Relaxed structures: Pt2NiAgAl6

In Pt2NiAgAl6, every Ag atom was replaced by Co, Cu, Ir or Au. Each began in the structure of Pt2NiAgAl6, and the atoms and the lattice relaxed within its symmetry.

Pt2NiAgAl6 (P3m1), relaxed in PBEsol (our DFT code):
{"group": "P3m1", "cell": {"a": 4.187, "c": 10.28}, "sites": [["Ag", "1c", "2/3", "1/3", 0.5779], ["Al", "1a", 0, 0, 0.1877], ["Al", "1a", 0, 0, 0.6766], ["Al", "1b", "1/3", "2/3", 0.0061], ["Al", "1b", "1/3", "2/3", 0.4634], ["Al", "1c", "2/3", "1/3", 0.3263], ["Al", "1c", "2/3", "1/3", 0.829], ["Ni", "1a", 0, 0, 0.4265], ["Pt", "1a", 0, 0, 0.9198], ["Pt", "1c", "2/3", "1/3", 0.0867]]}

Pt2NiAgAl6 (P3m1), relaxed in optPBE-vdW (VASP):
{"group": "P3m1", "cell": {"a": 4.233, "c": 10.443}, "sites": [["Ag", "1c", "2/3", "1/3", 0.5804], ["Al", "1a", 0, 0, 0.1878], ["Al", "1a", 0, 0, 0.6767], ["Al", "1b", "1/3", "2/3", 0.0066], ["Al", "1b", "1/3", "2/3", 0.4605], ["Al", "1c", "2/3", "1/3", 0.3271], ["Al", "1c", "2/3", "1/3", 0.8301], ["Ni", "1a", 0, 0, 0.4242], ["Pt", "1a", 0, 0, 0.9172], ["Pt", "1c", "2/3", "1/3", 0.0893]]}

Pt2NiAgAl6 (P3m1), relaxed in r2SCAN+rVV10 (our DFT code):
{"group": "P3m1", "cell": {"a": 4.185, "c": 10.278}, "sites": [["Ag", "1c", "2/3", "1/3", 0.5783], ["Al", "1a", 0, 0, 0.1874], ["Al", "1a", 0, 0, 0.6768], ["Al", "1b", "1/3", "2/3", 0.006], ["Al", "1b", "1/3", "2/3", 0.463], ["Al", "1c", "2/3", "1/3", 0.3264], ["Al", "1c", "2/3", "1/3", 0.8296], ["Ni", "1a", 0, 0, 0.4261], ["Pt", "1a", 0, 0, 0.9191], ["Pt", "1c", "2/3", "1/3", 0.0872]]}

Pt2NiAgAl6 (P3m1), relaxed in HSE06 (our DFT code):
{"group": "P3m1", "cell": {"a": 4.198, "c": 10.294}, "sites": [["Ag", "1c", "2/3", "1/3", 0.5775], ["Al", "1a", 0, 0, 0.1874], ["Al", "1a", 0, 0, 0.678], ["Al", "1b", "1/3", "2/3", 0.0065], ["Al", "1b", "1/3", "2/3", 0.4614], ["Al", "1c", "2/3", "1/3", 0.3255], ["Al", "1c", "2/3", "1/3", 0.8302], ["Ni", "1a", 0, 0, 0.4265], ["Pt", "1a", 0, 0, 0.9206], ["Pt", "1c", "2/3", "1/3", 0.0864]]}

Pt2NiCoAl6 (P3m1), relaxed in PBEsol (our DFT code):
{"group": "P3m1", "cell": {"a": 4.09, "c": 10.148}, "sites": [["Al", "1a", 0, 0, 0.1903], ["Al", "1a", 0, 0, 0.6638], ["Al", "1b", "1/3", "2/3", 0.508], ["Al", "1b", "1/3", "2/3", 0.9984], ["Al", "1c", "2/3", "1/3", 0.3361], ["Al", "1c", "2/3", "1/3", 0.8053], ["Co", "1c", "2/3", "1/3", 0.5692], ["Ni", "1a", 0, 0, 0.4281], ["Pt", "1a", 0, 0, 0.9136], ["Pt", "1c", "2/3", "1/3", 0.0871]]}

Pt2NiCoAl6 (P3m1), relaxed in optPBE-vdW (VASP):
{"group": "P3m1", "cell": {"a": 4.124, "c": 10.328}, "sites": [["Al", "1a", 0, 0, 0.1917], ["Al", "1a", 0, 0, 0.6627], ["Al", "1b", "1/3", "2/3", 0.5088], ["Al", "1b", "1/3", "2/3", 0.9985], ["Al", "1c", "2/3", "1/3", 0.3373], ["Al", "1c", "2/3", "1/3", 0.8034], ["Co", "1c", "2/3", "1/3", 0.5701], ["Ni", "1a", 0, 0, 0.4266], ["Pt", "1a", 0, 0, 0.9099], ["Pt", "1c", "2/3", "1/3", 0.091]]}

Pt2NiCoAl6 (P3m1), relaxed in r2SCAN+rVV10 (our DFT code):
{"group": "P3m1", "cell": {"a": 4.086, "c": 10.139}, "sites": [["Al", "1a", 0, 0, 0.1902], ["Al", "1a", 0, 0, 0.6636], ["Al", "1b", "1/3", "2/3", 0.508], ["Al", "1b", "1/3", "2/3", 0.9985], ["Al", "1c", "2/3", "1/3", 0.3363], ["Al", "1c", "2/3", "1/3", 0.8054], ["Co", "1c", "2/3", "1/3", 0.5694], ["Ni", "1a", 0, 0, 0.4277], ["Pt", "1a", 0, 0, 0.9131], ["Pt", "1c", "2/3", "1/3", 0.0877]]}

Pt2NiCoAl6 (P3m1), relaxed in HSE06 (our DFT code):
{"group": "P3m1", "cell": {"a": 4.086, "c": 10.159}, "sites": [["Al", "1a", 0, 0, 0.1905], ["Al", "1a", 0, 0, 0.663], ["Al", "1b", "1/3", "2/3", 0.5102], ["Al", "1b", "1/3", "2/3", 0.9979], ["Al", "1c", "2/3", "1/3", 0.3371], ["Al", "1c", "2/3", "1/3", 0.8037], ["Co", "1c", "2/3", "1/3", 0.5691], ["Ni", "1a", 0, 0, 0.4279], ["Pt", "1a", 0, 0, 0.9136], ["Pt", "1c", "2/3", "1/3", 0.087]]}

Pt2NiCuAl6 (P3m1), relaxed in r2SCAN (our DFT code):
{"group": "P3m1", "cell": {"a": 4.141, "c": 10.136}, "sites": [["Al", "1a", 0, 0, 0.189], ["Al", "1a", 0, 0, 0.6686], ["Al", "1b", "1/3", "2/3", 0.0028], ["Al", "1b", "1/3", "2/3", 0.4834], ["Al", "1c", "2/3", "1/3", 0.3321], ["Al", "1c", "2/3", "1/3", 0.8185], ["Cu", "1c", "2/3", "1/3", 0.5736], ["Ni", "1a", 0, 0, 0.4309], ["Pt", "1a", 0, 0, 0.9138], ["Pt", "1c", "2/3", "1/3", 0.0872]]}

Pt2NiCuAl6 (P3m1), relaxed in PBEsol (our DFT code):
{"group": "P3m1", "cell": {"a": 4.135, "c": 10.127}, "sites": [["Al", "1a", 0, 0, 0.1894], ["Al", "1a", 0, 0, 0.6687], ["Al", "1b", "1/3", "2/3", 0.0029], ["Al", "1b", "1/3", "2/3", 0.4837], ["Al", "1c", "2/3", "1/3", 0.3319], ["Al", "1c", "2/3", "1/3", 0.818], ["Cu", "1c", "2/3", "1/3", 0.5732], ["Ni", "1a", 0, 0, 0.4311], ["Pt", "1a", 0, 0, 0.9147], ["Pt", "1c", "2/3", "1/3", 0.0864]]}

Pt2NiCuAl6 (P3m1), relaxed in optPBE-vdW (VASP):
{"group": "P3m1", "cell": {"a": 4.18, "c": 10.275}, "sites": [["Al", "1a", 0, 0, 0.1897], ["Al", "1a", 0, 0, 0.6681], ["Al", "1b", "1/3", "2/3", 0.003], ["Al", "1b", "1/3", "2/3", 0.4821], ["Al", "1c", "2/3", "1/3", 0.3326], ["Al", "1c", "2/3", "1/3", 0.8183], ["Cu", "1c", "2/3", "1/3", 0.5755], ["Ni", "1a", 0, 0, 0.4296], ["Pt", "1a", 0, 0, 0.9119], ["Pt", "1c", "2/3", "1/3", 0.0892]]}

Pt2NiCuAl6 (P3m1), relaxed in r2SCAN+rVV10 (our DFT code):
{"group": "P3m1", "cell": {"a": 4.132, "c": 10.117}, "sites": [["Al", "1a", 0, 0, 0.1892], ["Al", "1a", 0, 0, 0.6686], ["Al", "1b", "1/3", "2/3", 0.0028], ["Al", "1b", "1/3", "2/3", 0.4836], ["Al", "1c", "2/3", "1/3", 0.3321], ["Al", "1c", "2/3", "1/3", 0.8183], ["Cu", "1c", "2/3", "1/3", 0.5735], ["Ni", "1a", 0, 0, 0.4309], ["Pt", "1a", 0, 0, 0.9141], ["Pt", "1c", "2/3", "1/3", 0.087]]}

Pt2NiCuAl6 (P3m1), relaxed in HSE06 (our DFT code):
{"group": "P3m1", "cell": {"a": 4.146, "c": 10.138}, "sites": [["Al", "1a", 0, 0, 0.1891], ["Al", "1a", 0, 0, 0.6697], ["Al", "1b", "1/3", "2/3", 0.0033], ["Al", "1b", "1/3", "2/3", 0.4812], ["Al", "1c", "2/3", "1/3", 0.3311], ["Al", "1c", "2/3", "1/3", 0.8195], ["Cu", "1c", "2/3", "1/3", 0.5729], ["Ni", "1a", 0, 0, 0.4316], ["Pt", "1a", 0, 0, 0.9155], ["Pt", "1c", "2/3", "1/3", 0.0861]]}

Pt2NiIrAl6 (P3m1), relaxed in PBEsol (our DFT code):
{"group": "P3m1", "cell": {"a": 4.142, "c": 10.264}, "sites": [["Al", "1a", 0, 0, 0.1874], ["Al", "1a", 0, 0, 0.6696], ["Al", "1b", "1/3", "2/3", 0.5014], ["Al", "1b", "1/3", "2/3", 0.9999], ["Al", "1c", "2/3", "1/3", 0.3289], ["Al", "1c", "2/3", "1/3", 0.8152], ["Ir", "1c", "2/3", "1/3", 0.5722], ["Ni", "1a", 0, 0, 0.4224], ["Pt", "1a", 0, 0, 0.9175], ["Pt", "1c", "2/3", "1/3", 0.0855]]}

Pt2NiIrAl6 (P3m1), relaxed in optPBE-vdW (VASP):
{"group": "P3m1", "cell": {"a": 4.18, "c": 10.431}, "sites": [["Al", "1a", 0, 0, 0.188], ["Al", "1a", 0, 0, 0.6691], ["Al", "1b", "1/3", "2/3", 0.0001], ["Al", "1b", "1/3", "2/3", 0.5029], ["Al", "1c", "2/3", "1/3", 0.3299], ["Al", "1c", "2/3", "1/3", 0.8143], ["Ir", "1c", "2/3", "1/3", 0.5732], ["Ni", "1a", 0, 0, 0.4199], ["Pt", "1a", 0, 0, 0.9141], ["Pt", "1c", "2/3", "1/3", 0.0886]]}

Pt2NiIrAl6 (P3m1), relaxed in r2SCAN+rVV10 (our DFT code):
{"group": "P3m1", "cell": {"a": 4.139, "c": 10.257}, "sites": [["Al", "1a", 0, 0, 0.1873], ["Al", "1a", 0, 0, 0.6694], ["Al", "1b", "1/3", "2/3", 0.5016], ["Al", "1b", "1/3", "2/3", 0.9998], ["Al", "1c", "2/3", "1/3", 0.3291], ["Al", "1c", "2/3", "1/3", 0.8153], ["Ir", "1c", "2/3", "1/3", 0.5725], ["Ni", "1a", 0, 0, 0.4219], ["Pt", "1a", 0, 0, 0.917], ["Pt", "1c", "2/3", "1/3", 0.0861]]}

Pt2NiIrAl6 (P3m1), relaxed in HSE06 (our DFT code):
{"group": "P3m1", "cell": {"a": 4.144, "c": 10.273}, "sites": [["Al", "1a", 0, 0, 0.187], ["Al", "1a", 0, 0, 0.6694], ["Al", "1b", "1/3", "2/3", 0.5043], ["Al", "1b", "1/3", "2/3", 0.9994], ["Al", "1c", "2/3", "1/3", 0.3289], ["Al", "1c", "2/3", "1/3", 0.8144], ["Ir", "1c", "2/3", "1/3", 0.5717], ["Ni", "1a", 0, 0, 0.4218], ["Pt", "1a", 0, 0, 0.9179], ["Pt", "1c", "2/3", "1/3", 0.0851]]}

Pt2NiAuAl6 (P3m1), relaxed in PBEsol (our DFT code):
{"group": "P3m1", "cell": {"a": 4.186, "c": 10.272}, "sites": [["Al", "1a", 0, 0, 0.1869], ["Al", "1a", 0, 0, 0.6756], ["Al", "1b", "1/3", "2/3", 0.0052], ["Al", "1b", "1/3", "2/3", 0.4677], ["Al", "1c", "2/3", "1/3", 0.3261], ["Al", "1c", "2/3", "1/3", 0.8291], ["Au", "1c", "2/3", "1/3", 0.5804], ["Ni", "1a", 0, 0, 0.4243], ["Pt", "1a", 0, 0, 0.9184], ["Pt", "1c", "2/3", "1/3", 0.0863]]}

Pt2NiAuAl6 (P3m1), relaxed in optPBE-vdW (VASP):
{"group": "P3m1", "cell": {"a": 4.23, "c": 10.434}, "sites": [["Al", "1a", 0, 0, 0.1869], ["Al", "1a", 0, 0, 0.6752], ["Al", "1b", "1/3", "2/3", 0.0056], ["Al", "1b", "1/3", "2/3", 0.4654], ["Al", "1c", "2/3", "1/3", 0.3271], ["Al", "1c", "2/3", "1/3", 0.8303], ["Au", "1c", "2/3", "1/3", 0.5836], ["Ni", "1a", 0, 0, 0.4215], ["Pt", "1a", 0, 0, 0.9154], ["Pt", "1c", "2/3", "1/3", 0.0889]]}

Pt2NiAuAl6 (P3m1), relaxed in r2SCAN+rVV10 (our DFT code):
{"group": "P3m1", "cell": {"a": 4.182, "c": 10.264}, "sites": [["Al", "1a", 0, 0, 0.1866], ["Al", "1a", 0, 0, 0.6755], ["Al", "1b", "1/3", "2/3", 0.0049], ["Al", "1b", "1/3", "2/3", 0.4679], ["Al", "1c", "2/3", "1/3", 0.3263], ["Al", "1c", "2/3", "1/3", 0.8293], ["Au", "1c", "2/3", "1/3", 0.5809], ["Ni", "1a", 0, 0, 0.4241], ["Pt", "1a", 0, 0, 0.9176], ["Pt", "1c", "2/3", "1/3", 0.0868]]}

Pt2NiAuAl6 (P3m1), relaxed in HSE06 (our DFT code):
{"group": "P3m1", "cell": {"a": 4.194, "c": 10.27}, "sites": [["Al", "1a", 0, 0, 0.1866], ["Al", "1a", 0, 0, 0.6763], ["Al", "1b", "1/3", "2/3", 0.0051], ["Al", "1b", "1/3", "2/3", 0.4683], ["Al", "1c", "2/3", "1/3", 0.3254], ["Al", "1c", "2/3", "1/3", 0.8292], ["Au", "1c", "2/3", "1/3", 0.5796], ["Ni", "1a", 0, 0, 0.4248], ["Pt", "1a", 0, 0, 0.9189], ["Pt", "1c", "2/3", "1/3", 0.0858]]}

Pt2NiCuAl6 (P3m1), held on the lattice of Pt2NiAgAl6, relaxed in r2SCAN (our DFT code):
{"group": "P3m1", "cell": {"a": 4.195, "c": 10.299}, "sites": [["Al", "1a", 0, 0, 0.1877], ["Al", "1a", 0, 0, 0.669], ["Al", "1b", "1/3", "2/3", 0.0029], ["Al", "1b", "1/3", "2/3", 0.4825], ["Al", "1c", "2/3", "1/3", 0.3318], ["Al", "1c", "2/3", "1/3", 0.8203], ["Cu", "1c", "2/3", "1/3", 0.5737], ["Ni", "1a", 0, 0, 0.431], ["Pt", "1a", 0, 0, 0.9136], ["Pt", "1c", "2/3", "1/3", 0.0875]]}

Pt2NiCuAl6 (P3m1), held on the lattice of Pt2NiAgAl6, relaxed in PBEsol (our DFT code):
{"group": "P3m1", "cell": {"a": 4.188, "c": 10.28}, "sites": [["Al", "1a", 0, 0, 0.1881], ["Al", "1a", 0, 0, 0.6691], ["Al", "1b", "1/3", "2/3", 0.003], ["Al", "1b", "1/3", "2/3", 0.4828], ["Al", "1c", "2/3", "1/3", 0.3316], ["Al", "1c", "2/3", "1/3", 0.8197], ["Cu", "1c", "2/3", "1/3", 0.5733], ["Ni", "1a", 0, 0, 0.4312], ["Pt", "1a", 0, 0, 0.9147], ["Pt", "1c", "2/3", "1/3", 0.0866]]}

Pt2NiCuAl6 (P3m1), held on the lattice of Pt2NiAgAl6, relaxed in optPBE-vdW (VASP):
{"group": "P3m1", "cell": {"a": 4.233, "c": 10.443}, "sites": [["Al", "1a", 0, 0, 0.1886], ["Al", "1a", 0, 0, 0.6684], ["Al", "1b", "1/3", "2/3", 0.0032], ["Al", "1b", "1/3", "2/3", 0.4809], ["Al", "1c", "2/3", "1/3", 0.3324], ["Al", "1c", "2/3", "1/3", 0.8199], ["Cu", "1c", "2/3", "1/3", 0.576], ["Ni", "1a", 0, 0, 0.4295], ["Pt", "1a", 0, 0, 0.9113], ["Pt", "1c", "2/3", "1/3", 0.0898]]}

Pt2NiCuAl6 (P3m1), held on the lattice of Pt2NiAgAl6, relaxed in r2SCAN+rVV10 (our DFT code):
{"group": "P3m1", "cell": {"a": 4.185, "c": 10.277}, "sites": [["Al", "1a", 0, 0, 0.1878], ["Al", "1a", 0, 0, 0.6691], ["Al", "1b", "1/3", "2/3", 0.0029], ["Al", "1b", "1/3", "2/3", 0.4827], ["Al", "1c", "2/3", "1/3", 0.3317], ["Al", "1c", "2/3", "1/3", 0.82], ["Cu", "1c", "2/3", "1/3", 0.5736], ["Ni", "1a", 0, 0, 0.431], ["Pt", "1a", 0, 0, 0.914], ["Pt", "1c", "2/3", "1/3", 0.0872]]}

Pt2NiCuAl6 (P3m1), held on the lattice of Pt2NiAgAl6, relaxed in HSE06 (our DFT code):
{"group": "P3m1", "cell": {"a": 4.197, "c": 10.295}, "sites": [["Al", "1a", 0, 0, 0.1878], ["Al", "1a", 0, 0, 0.6702], ["Al", "1b", "1/3", "2/3", 0.0035], ["Al", "1b", "1/3", "2/3", 0.4801], ["Al", "1c", "2/3", "1/3", 0.3306], ["Al", "1c", "2/3", "1/3", 0.8213], ["Cu", "1c", "2/3", "1/3", 0.573], ["Ni", "1a", 0, 0, 0.4317], ["Pt", "1a", 0, 0, 0.9155], ["Pt", "1c", "2/3", "1/3", 0.0863]]}
